Relaxed structures: W3ReS2Se6

Biaxial strain was applied to W3ReS2Se6 in the (001) plane. Positive strain is tensile. Indices refer to the conventional cell of the ordered crystal (Pm). On the hexagonal axes of the simpler crystal in which W and Re aren't told apart, (001) is of the type {0001}. The atoms and the rest of the lattice relaxed, so that the only stress is the imposed one.

W3ReS2Se6 (Pm), relaxed in PBE+D3(BJ) (GPAW):
{"group": "Pm", "cell": {"a": 5.607, "b": 3.218, "c": 12.646, "beta": 90.02}, "sites": [["Re", "1a", 0.358, 0, 0.7473], ["S", "1a", 0.3334, 0, 0.3792], ["S", "1b", 0.8339, 0.5, 0.3788], ["Se", "1a", 0.333, 0, 0.1214], ["Se", "1a", 0.6678, 0, 0.6059], ["Se", "1a", 0.6681, 0, 0.8888], ["Se", "1b", 0.1647, 0.5, 0.8757], ["Se", "1b", 0.1647, 0.5, 0.6189], ["Se", "1b", 0.8339, 0.5, 0.1218], ["W", "1a", 0.666, 0, 0.2574], ["W", "1b", 0.1669, 0.5, 0.2575], ["W", "1b", 0.8094, 0.5, 0.7473]]}

W3ReS2Se6 (Pm), +0.5% biaxial strain in the (001) plane, relaxed in PBE+D3(BJ) (GPAW):
{"group": "Pm", "cell": {"a": 5.634, "b": 3.234, "c": 12.61, "beta": 90.02}, "sites": [["Re", "1a", 0.358, 0, 0.7474], ["S", "1a", 0.3335, 0, 0.379], ["S", "1b", 0.834, 0.5, 0.3786], ["Se", "1a", 0.3331, 0, 0.1214], ["Se", "1a", 0.6677, 0, 0.6061], ["Se", "1a", 0.6681, 0, 0.8887], ["Se", "1b", 0.1646, 0.5, 0.8756], ["Se", "1b", 0.1646, 0.5, 0.6193], ["Se", "1b", 0.834, 0.5, 0.1218], ["W", "1a", 0.6661, 0, 0.2573], ["W", "1b", 0.167, 0.5, 0.2574], ["W", "1b", 0.8091, 0.5, 0.7474]]}

W3ReS2Se6 (Pm), +1% biaxial strain in the (001) plane, relaxed in PBE+D3(BJ) (GPAW):
{"group": "Pm", "cell": {"a": 5.662, "b": 3.251, "c": 12.584, "beta": 90.02}, "sites": [["Re", "1a", 0.3585, 0, 0.7475], ["S", "1a", 0.3336, 0, 0.3787], ["S", "1b", 0.8341, 0.5, 0.3784], ["Se", "1a", 0.3331, 0, 0.1216], ["Se", "1a", 0.6677, 0, 0.6064], ["Se", "1a", 0.6681, 0, 0.8885], ["Se", "1b", 0.1645, 0.5, 0.875], ["Se", "1b", 0.1645, 0.5, 0.6199], ["Se", "1b", 0.8341, 0.5, 0.122], ["W", "1a", 0.6662, 0, 0.2572], ["W", "1b", 0.1671, 0.5, 0.2574], ["W", "1b", 0.8086, 0.5, 0.7474]]}

W3ReS2Se6 (Pm), +1.5% biaxial strain in the (001) plane, relaxed in PBE+D3(BJ) (GPAW):
{"group": "Pm", "cell": {"a": 5.69, "b": 3.267, "c": 12.558, "beta": 90.02}, "sites": [["Re", "1a", 0.3586, 0, 0.7475], ["S", "1a", 0.3337, 0, 0.3785], ["S", "1b", 0.8341, 0.5, 0.3782], ["Se", "1a", 0.3331, 0, 0.1218], ["Se", "1a", 0.6676, 0, 0.6068], ["Se", "1a", 0.668, 0, 0.8881], ["Se", "1b", 0.1645, 0.5, 0.8746], ["Se", "1b", 0.1645, 0.5, 0.6203], ["Se", "1b", 0.8341, 0.5, 0.1221], ["W", "1a", 0.6662, 0, 0.2572], ["W", "1b", 0.1671, 0.5, 0.2574], ["W", "1b", 0.8084, 0.5, 0.7474]]}

W3ReS2Se6 (Pm), +1.5% biaxial strain in the (001) plane, other dimensions held, relaxed in PBE+D3(BJ) (GPAW):
{"group": "Pm", "cell": {"a": 5.69, "b": 3.267, "c": 12.644, "beta": 90.02}, "sites": [["Re", "1a", 0.359, 0, 0.7475], ["S", "1a", 0.3336, 0, 0.3777], ["S", "1b", 0.834, 0.5, 0.3774], ["Se", "1a", 0.3332, 0, 0.1226], ["Se", "1a", 0.6677, 0, 0.6075], ["Se", "1a", 0.668, 0, 0.8874], ["Se", "1b", 0.1645, 0.5, 0.8737], ["Se", "1b", 0.1645, 0.5, 0.6212], ["Se", "1b", 0.8341, 0.5, 0.123], ["W", "1a", 0.6663, 0, 0.2572], ["W", "1b", 0.1671, 0.5, 0.2574], ["W", "1b", 0.8081, 0.5, 0.7474]]}
